Pb3Sn2O7 (R-3c)

Pb3Sn2O7 was built from Pb3Si2O7 (R-3c) by replacing Si by Sn.

Structure relaxed by PBEsol in our DFT code. Also run on that structure: the hybrid HSE06 (our DFT code) and r2SCAN (VASP).

Computing times, on virtual CPUs of a shared AMD EPYC server
Method | k-points | One run
PBEsol (our DFT code) | 3×3×3 | 75 s on 8 CPUs
r2SCAN (VASP) | 3×3×3 | not given
MS-PBEl (VASP) | 3×3×3 | not given
SCAN0 (VASP) | 2×2×2 | not given
HSE06 (our DFT code) | 2×2×2 | 55 s on 16 CPUs
One run is the wall time to compute the 72-atom cell from scratch, at fixed geometry with those k-points, plus any analysis of its bands, orbitals and charges, which differs between methods.

An atom moved by 1.1 Å as the cell relaxed, so its bonds may not be those that it was built with. The cell's proportions changed by 25% as it relaxed. Spin-orbit coupling is left out of the properties listed below, though the crystal holds Pb.

Method | Band gap (eV) | Formation energy (eV/atom) | Volume per atom (Å³) | Harmonic-mean electron mass (m_e)
PBEsol | 2.26 | −1.264 | 22.16 | 1.235
HSE06 | 3.37 | n/a | n/a | n/a
r2SCAN | 2.68 | n/a | n/a | 1.152

In PBEsol the gap is direct; the valence edge is mainly O p and Pb s; the conduction edge is mainly Pb p and O p. SCAN0 typically makes a semiconductor's gap 0.7 eV too wide. The hybrid SCAN0 in the program VASP disagrees on the band gap, giving 4.28 eV. Local-orbital PBEsol in the program CP2K has no result, as its relaxation didn't settle in 14 steps. The machine-learned potential SevenNet-0 has no result, as it relaxes the crystal to another structure.

At 0 K, PBEsol finds it unstable, with imaginary vibration at the zone centre (down to 36i cm⁻¹).

data_Pb3Sn2O7
_symmetry_space_group_name_H-M 'R-3c'
_symmetry_Int_Tables_number 167
_cell_length_a 12.192
_cell_length_b 12.192
_cell_length_c 37.186
_cell_angle_alpha 90
_cell_angle_beta 90
_cell_angle_gamma 120
loop_
_atom_site_label
_atom_site_fract_x
_atom_site_fract_y
_atom_site_fract_z
O1 0.3166 0.2325 0.1017
O2 0.125 0.1685 0.2045
O3 0.2342 0.0411 0.1635
O4 0 0.6603 0.25
Sn1 0.4481 0.0257 0.042
Pb1 0 0 0.25
Pb2 0 0 0.1594
Pb3 0.322 0.2409 0.0393